Relaxed structures: CaYO4

The amount of P in CaYO4 was varied, by putting it in place of one O atom (site 2 of 4) in cells of 24 and 6 atoms. In each cell the atoms and the lattice relaxed.

CaYO4 (Cm), relaxed in HSE06:
{"group": "Cm", "cell": {"a": 6.706, "b": 3.753, "c": 6.514, "beta": 95.21}, "sites": [["Ca", "2a", 0.002, 0, 0.9967], ["O", "2a", 0.035, 0, 0.3757], ["O", "2a", 0.1061, 0.5, 0.7622], ["O", "2a", 0.2579, 0.5, 0.6454], ["O", "2a", 0.3373, 0, 0.0838], ["Y", "2a", 0.3655, 0, 0.4155]]}

CaYO4 (Cm), relaxed in HSE12s:
{"group": "Cm", "cell": {"a": 6.714, "b": 3.73, "c": 6.494, "beta": 94.94}, "sites": [["Ca", "2a", 0.0036, 0, 0.9977], ["O", "2a", 0.0351, 0, 0.3761], ["O", "2a", 0.107, 0.5, 0.7616], ["O", "2a", 0.2565, 0.5, 0.6456], ["O", "2a", 0.3372, 0, 0.0835], ["Y", "2a", 0.3644, 0, 0.4147]]}

P substituting for O (site 2 of 4) in CaYO4 (Cm), 6.25% P, relaxed in r2SCAN:
24
Lattice="-0.4223 3.7069 7.1177 -0.4223 -3.7069 7.1177 6.4297 -3.7069 0.1816" pbc="T T T"
Ca 5.898 -3.707 1.924
O 4.318 -2.144 2.3
O 1.553 0 2.65
Y 0.8 -1.87 4.078
O 5.957 -3.707 4.299
Y 3.707 -3.707 4.371
O 2.855 -1.596 4.772
O 0.28 -2.419 6.401
O 0.28 2.419 6.401
O 3.912 -3.707 6.556
Ca 2.657 -1.908 7.181
Ca 2.657 1.908 7.181
O 1.644 0 7.378
Ca 5.899 -3.707 7.62
O 2.09 -3.707 8.639
O 3.895 -1.563 9.418
O 5.212 -5.146 9.477
O 5.212 -2.268 9.477
O 1.235 0 10.459
Y 3.352 -3.707 10.556
Y 0.378 -1.837 11.196
O 5.202 -3.707 11.901
O 2.433 -2.111 11.889
P 5.411 -3.707 13.451

P substituting for O (site 2 of 4) in CaYO4 (Cm), 6.25% P, relaxed in PBEsol:
24
Lattice="-0.4032 3.6819 7.0953 -0.4032 -3.6819 7.0953 6.3854 -3.6819 0.1956" pbc="T T T"
Ca 5.874 -3.682 1.935
O 4.298 -2.129 2.307
O 1.555 0 2.643
Y 0.799 -1.865 4.08
O 5.925 -3.682 4.277
Y 3.689 -3.682 4.361
O 2.846 -1.588 4.766
O 0.287 -2.389 6.385
O 0.287 2.389 6.385
O 3.903 -3.682 6.537
Ca 2.652 -1.893 7.157
Ca 2.652 1.893 7.157
O 1.649 0 7.352
Ca 5.876 -3.682 7.61
O 2.113 -3.682 8.619
O 3.895 -1.553 9.402
O 5.196 -5.106 9.466
O 5.196 -2.257 9.466
O 1.258 0 10.425
Y 3.351 -3.682 10.537
Y 0.396 -1.817 11.175
O 5.192 -3.682 11.869
O 2.443 -2.094 11.861
P 5.377 -3.682 13.434

P substituting for O (site 2 of 4) in CaYO4 (Cm), 6.25% P, relaxed in HSE06:
24
Lattice="-0.4756 3.72 7.1337 -0.4756 -3.72 7.1337 6.4558 -3.72 0.1354" pbc="T T T"
Ca 5.841 -3.72 1.899
O 4.343 -2.092 2.27
O 1.513 0 2.625
Y 0.775 -1.864 4.048
O 5.933 -3.72 4.258
Y 3.678 -3.72 4.391
O 2.826 -1.594 4.748
O 0.283 -2.429 6.37
O 0.283 2.429 6.37
O 3.872 -3.72 6.552
Ca 2.6 -1.927 7.182
Ca 2.6 1.927 7.182
O 1.606 0 7.43
Ca 5.87 -3.72 7.622
O 1.994 -3.72 8.666
O 5.199 -5.183 9.43
O 5.199 -2.257 9.43
O 3.868 -1.628 9.403
O 1.148 0 10.534
Y 3.252 -3.72 10.571
Y 0.3 -1.856 11.182
O 5.114 -3.72 11.891
O 2.351 -2.126 11.881
P 5.418 -3.72 13.412

P substituting for O (site 2 of 4) in CaYO4 (Cm), 6.25% P, relaxed in HSE12s:
24
Lattice="-0.4745 3.7079 7.1141 -0.4745 -3.7079 7.1141 6.4368 -3.7079 0.1348" pbc="T T T"
Ca 5.826 -3.708 1.899
O 4.334 -2.084 2.251
O 1.514 0 2.614
Y 0.784 -1.844 4.037
O 5.912 -3.708 4.238
Y 3.666 -3.708 4.382
O 2.829 -1.585 4.727
O 0.264 -2.423 6.368
O 0.264 2.423 6.368
O 3.858 -3.708 6.536
Ca 2.593 -1.912 7.163
Ca 2.593 1.912 7.163
O 1.589 0 7.367
Ca 5.853 -3.708 7.612
O 1.978 -3.708 8.639
O 5.177 -5.166 9.414
O 5.177 -2.249 9.414
O 3.86 -1.624 9.365
Y 3.255 -3.708 10.526
O 1.134 0 10.544
Y 0.309 -1.864 11.151
O 2.355 -2.122 11.841
O 5.093 -3.708 11.867
P 5.416 -3.708 13.363

P substituting for O (site 2 of 4) in CaYO4 (Cm), 25% P, relaxed in r2SCAN:
6
Lattice="0 -3.7861 0 -3.0377 1.893 0.0354 0.6342 0 -8.7431" pbc="T T T"
Ca -2.285 -1.893 -7.502
O -0.159 -1.893 -6.629
O -1.158 -1.893 -5.52
Y -2.06 0 -4.147
O 0.046 0 -3.732
P -2.048 0 -1.03

P substituting for O (site 2 of 4) in CaYO4 (Cm), 25% P, relaxed in PBEsol:
6
Lattice="0 -3.7658 0 -3.0047 1.8829 0.0253 0.5996 0 -8.6266" pbc="T T T"
Ca -2.282 -1.883 -7.428
O -0.176 -1.883 -6.551
O -1.169 -1.883 -5.441
Y -2.05 0 -4.092
O 0.037 0 -3.649
P -2.032 0 -1.047

P substituting for O (site 2 of 4) in CaYO4 (Cm), 25% P, relaxed in HSE06:
6
Lattice="0 -3.7292 0 -3.0484 1.8646 0.0354 0.6352 0 -8.8632" pbc="T T T"
Ca -2.299 -1.865 -7.601
O -0.191 -1.865 -6.714
O -1.151 -1.865 -5.616
Y -2.056 0 -4.208
O 0.038 0 -3.786
P -2.037 0 -1.026

P substituting for O (site 2 of 4) in CaYO4 (Cm), 25% P, relaxed in HSE12s:
6
Lattice="0 -3.7132 0 -3.0448 1.8566 0.0376 0.6408 0 -8.8532" pbc="T T T"
Ca -2.29 -1.857 -7.583
O -0.185 -1.857 -6.693
O -1.142 -1.857 -5.613
Y -2.054 0 -4.211
O 0.036 0 -3.793
P -2.031 0 -1.019
